Computed properties of Mn7Pb (Fm-3m)

This crystal was derived from Cu7Ge (Fm-3m) by replacing Cu by Mn, then replacing Ge by Pb.

How was it computed?
r2SCAN: meta-GGA DFT (VASP), gave the structure
PET-OMat-S: machine-learned potential, relaxed for itself
MS2: meta-GGA DFT (VASP), at the r2SCAN geometry

Computing times, on virtual CPUs of a shared Intel Xeon server
Method | k-points | One run
r2SCAN (VASP) | 8×8×8 | not given
r2SCAN (GPAW) | 8×8×8 | 6.9 min on 8 CPUs
MS2 (VASP) | 8×8×8 | not given
TM (VASP) | 8×8×8 | not given
PET-OMat-S | n/a | under 1 s on 1 CPU
PBEsol+DMFT (w2dynamics) | 12×12×12 | not given
One run is the wall time to compute the 8-atom cell from scratch, at fixed geometry with those k-points, plus any analysis of its bands, orbitals and charges, which differs between methods. DMFT's k-points and times are for primitive cells, which can have fewer atoms, and one run covers its bands and all the iterations of its loop.

r2SCAN tends to overstate a metal's moments. The formation energy's elemental references include antiferromagnetic fcc Mn. The density of states is a broadened average over interpolated bands, and can be 20% or more from the value at the Fermi level itself. The spins were started parallel, and another order may lie lower.

Where are the atoms?
The crystal is cubic (Fm-3m). Its primitive cell in extended XYZ format, in Å:
8
Lattice="0 4.0993 4.0993 4.0993 0 4.0993 4.0993 4.0993 0" pbc="T T T"
Mn 0 0 0
Mn 0 2.05 2.05
Mn 2.05 4.099 2.05
Mn 4.099 2.05 2.05
Mn 2.05 0 2.05
Mn 2.05 2.05 4.099
Mn 2.05 2.05 0
Pb 4.099 4.099 4.099

What does the calculation predict?
Property | r2SCAN | PET-OMat-S | MS2
Formation energy (eV/atom) | 0.220 | 0.355 | n/a
Spin moment per atom (μB) | 3.51 | n/a | 3.40
Volume per atom (Å³) | 17.22 | 13.33 | n/a
Bulk modulus (GPa) | n/a | 148 | n/a
Density of states at E_F (states/eV per atom) | 0.89 | n/a | 1.03

It has no band gap in r2SCAN, and the states at the Fermi level are mainly Mn d. LDA in the program VASP disagrees on the density of states at E_F, giving 1.29 states/eV per atom. Dynamical mean-field theory (PBEsol+DMFT in w2dynamics; U = 6 eV and J = 0.76 eV on Mn d) describes the paramagnet at 600 K. Such results depend on U and J. The paramagnet is a bad metal, in which d electrons of Mn scatter too strongly to form quasiparticles, so it has no mass enhancement. It has unscreened d moments of up to 3.8 μB.

What is known of its stability?
At 0 K, PET-OMat-S finds no imaginary vibration in a supercell of 64 atoms. In r2SCAN it is unstable against its elements.